Relaxed structures: YPd8Cu4

One point defect at a time was put into YPd8Cu4: Cu vacancy; Pd vacancy (14-fold site). The perfect cell has 26 atoms. Its lattice was held, and the atoms relaxed.

YPd8Cu4 (C2/m), relaxed in r2SCAN:
{"group": "C2/m", "cell": {"a": 10.13, "b": 8.838, "c": 4.95, "beta": 119.25}, "sites": [["Cu", "4e", 0.25, 0.25, 0], ["Cu", "4f", 0.25, 0.25, 0.5], ["Pd", "4g", 0, 0.3468, 0], ["Pd", "4h", 0, 0.2172, 0.5], ["Pd", "4i", 0.1531, 0.5, 0.6533], ["Pd", "4i", 0.2175, 0, 0.7175], ["Y", "2a", 0, 0, 0]]}

YPd8Cu4 (C2/m), relaxed in PBEsol:
{"group": "C2/m", "cell": {"a": 10.063, "b": 8.785, "c": 4.906, "beta": 119.18}, "sites": [["Cu", "4e", 0.25, 0.25, 0], ["Cu", "4f", 0.25, 0.25, 0.5], ["Pd", "4g", 0, 0.348, 0], ["Pd", "4h", 0, 0.217, 0.5], ["Pd", "4i", 0.152, 0.5, 0.6521], ["Pd", "4i", 0.2173, 0, 0.7173], ["Y", "2a", 0, 0, 0]]}

A neutral Cu vacancy in YPd8Cu4 (C2/m), 26-atom cell, relaxed in r2SCAN:
25
Lattice="-4.4191 4.4191 2.4749 4.4191 4.4191 2.4749 4.4191 4.4191 -7.4248" pbc="T T T"
Pd 4.501 6.362 -5.029
Pd 2.542 4.419 -4.946
Pd 5.762 8.858 -4.919
Cu 2.21 2.21 -3.712
Cu 2.265 6.618 -3.715
Pd 1.361 4.407 -2.456
Y 4.419 4.419 -2.475
Pd 0.028 6.923 -2.473
Pd 4.452 7.469 -2.509
Pd 1.971 8.878 -2.532
Pd 4.46 10.166 -2.444
Cu 2.255 11.069 -1.298
Cu 2.164 2.188 -1.177
Cu 2.21 6.629 -1.237
Y 0 0 0
Pd -0.041 3.091 -0.031
Pd -0.033 5.789 0.034
Pd 4.391 6.334 -0.002
Pd 3.058 8.85 -0.019
Pd 2.448 4.379 0.057
Cu -2.21 2.21 1.237
Cu 2.154 6.639 1.24
Pd -1.343 4.4 2.444
Pd 1.877 8.838 2.471
Pd -0.082 6.895 2.554

A neutral Cu vacancy in YPd8Cu4 (C2/m), 26-atom cell, relaxed in PBEsol:
25
Lattice="-4.3927 4.3927 2.4532 4.3927 4.3927 2.4532 4.3927 4.3927 -7.3597" pbc="T T T"
Pd 4.476 6.324 -4.988
Pd 2.53 4.392 -4.903
Pd 5.717 8.805 -4.878
Cu 2.196 2.196 -3.68
Cu 2.252 6.577 -3.681
Y 4.393 4.393 -2.453
Pd 0.028 6.883 -2.452
Pd 4.426 7.432 -2.487
Pd 1.957 8.827 -2.512
Pd 1.343 4.38 -2.433
Pd 4.434 10.092 -2.424
Cu 2.247 11.008 -1.298
Cu 2.146 2.17 -1.155
Cu 2.196 6.589 -1.227
Y 0 0 0
Pd -0.041 3.086 -0.03
Pd -0.034 5.746 0.034
Pd 4.365 6.295 -0.001
Pd 3.05 8.798 -0.02
Pd 2.436 4.351 0.059
Cu -2.196 2.196 1.227
Cu 2.141 6.601 1.228
Pd -1.324 4.373 2.425
Pd -0.084 6.854 2.535
Pd 1.863 8.786 2.45

A neutral Pd vacancy (14-fold site) in YPd8Cu4 (C2/m), 26-atom cell, relaxed in r2SCAN:
25
Lattice="-4.4191 4.4191 2.4749 4.4191 4.4191 2.4749 4.4191 4.4191 -7.4248" pbc="T T T"
Pd 2.476 4.398 -4.977
Pd 4.415 6.303 -4.963
Cu 2.235 6.604 -3.719
Cu 6.634 11.016 -3.721
Pd 1.979 8.836 -2.58
Pd 1.364 4.419 -2.475
Pd 0.011 6.932 -2.487
Pd 4.429 7.466 -2.474
Pd 4.436 10.206 -2.474
Cu 2.235 2.234 -1.231
Cu -2.198 6.611 -1.231
Cu 2.221 6.646 -1.244
Cu 2.201 11.028 -1.248
Pd 0.017 3.051 -0.001
Pd 2.476 4.441 0.027
Pd 0.01 5.792 -0.001
Pd 4.43 6.325 0.012
Y 0.05 8.838 0
Pd 3.067 8.838 0
Cu 2.215 2.241 1.246
Cu 2.201 6.649 1.248
Pd 1.157 4.419 2.475
Y 4.338 4.419 2.475
Pd -0.004 6.954 2.488
Pd 1.979 8.84 2.58

A neutral Pd vacancy (14-fold site) in YPd8Cu4 (C2/m), 26-atom cell, relaxed in PBEsol:
25
Lattice="-4.3927 4.3927 2.4532 4.3927 4.3927 2.4532 4.3927 4.3927 -7.3597" pbc="T T T"
Pd 2.46 4.373 -4.937
Pd 4.391 6.257 -4.92
Cu 2.224 6.567 -3.687
Cu 6.597 10.953 -3.689
Pd 1.348 4.393 -2.453
Pd 0.012 6.893 -2.466
Pd 4.404 7.432 -2.452
Pd 1.967 8.782 -2.548
Pd 4.41 10.134 -2.453
Cu -2.183 6.574 -1.221
Cu 2.21 6.605 -1.232
Cu 2.188 10.963 -1.237
Pd 0.018 3.044 -0.001
Pd 2.46 4.413 0.03
Pd 0.012 5.746 -0.002
Pd 4.405 6.285 0.013
Y 0.05 8.785 0
Pd 3.063 8.785 0
Cu 2.204 2.225 1.236
Cu -2.169 6.611 1.234
Cu 2.188 6.607 1.237
Pd 1.12 4.393 2.453
Y 4.313 4.393 2.453
Pd -0.002 6.921 2.467
Pd 1.967 8.788 2.548
